Relaxed structures: CoNiAl6

One point defect at a time was put into CoNiAl6: Al vacancy (site 1 of 6); Al-on-Ni antisite. The perfect cell has 32 atoms. Its lattice was held, and the atoms relaxed.

A neutral Al vacancy (site 1 of 6) in CoNiAl6 (R3m), 32-atom cell, spin-polarized, relaxed in PBEsol:
{"group": "R3m", "cell": {"a": 5.533, "c": 51.9}, "sites": [["Al", "3a", 0, 0, 0.2494], ["Al", "3a", 0, 0, 0.3837], ["Al", "3a", 0, 0, 0.4905], ["Al", "3a", 0, 0, 0.6276], ["Al", "3a", 0, 0, 0.8693], ["Al", "9b", 0.0001, 0.5001, 0.4905], ["Al", "9b", 0.0003, 0.5001, 0.2485], ["Al", "9b", 0.0003, 0.5001, 0.3832], ["Al", "9b", 0.0008, 0.5004, 0.8694], ["Al", "9b", 0.0049, 0.5025, 0.6286], ["Al", "9b", 0.1668, 0.3337, 0.339], ["Co", "3a", 0, 0, 0.752], ["Co", "9b", 0.0017, 0.5009, 0.7523], ["Ni", "3a", 0, 0, 0.1219], ["Ni", "9b", 0.167, 0.3341, 0.4551]]}

A neutral Al-on-Ni antisite in CoNiAl6 (R3m), 32-atom cell, spin-polarized, relaxed in PBEsol:
{"group": "R3m", "cell": {"a": 5.533, "c": 51.9}, "sites": [["Al", "3a", 0, 0, 0.006], ["Al", "3a", 0, 0, 0.1163], ["Al", "3a", 0, 0, 0.2486], ["Al", "3a", 0, 0, 0.381], ["Al", "3a", 0, 0, 0.491], ["Al", "3a", 0, 0, 0.6267], ["Al", "3a", 0, 0, 0.8702], ["Al", "9b", 0.0001, 0.5001, 0.2483], ["Al", "9b", 0.0005, 0.5003, 0.6272], ["Al", "9b", 0.0017, 0.5009, 0.4925], ["Al", "9b", 0.1668, 0.3336, 0.718], ["Al", "9b", 0.167, 0.334, 0.2035], ["Al", "9b", 0.1681, 0.3361, 0.3384], ["Co", "3a", 0, 0, 0.7531], ["Co", "9b", 0.1841, 0.3681, 0.0847], ["Ni", "9b", 0.1709, 0.3418, 0.4565]]}
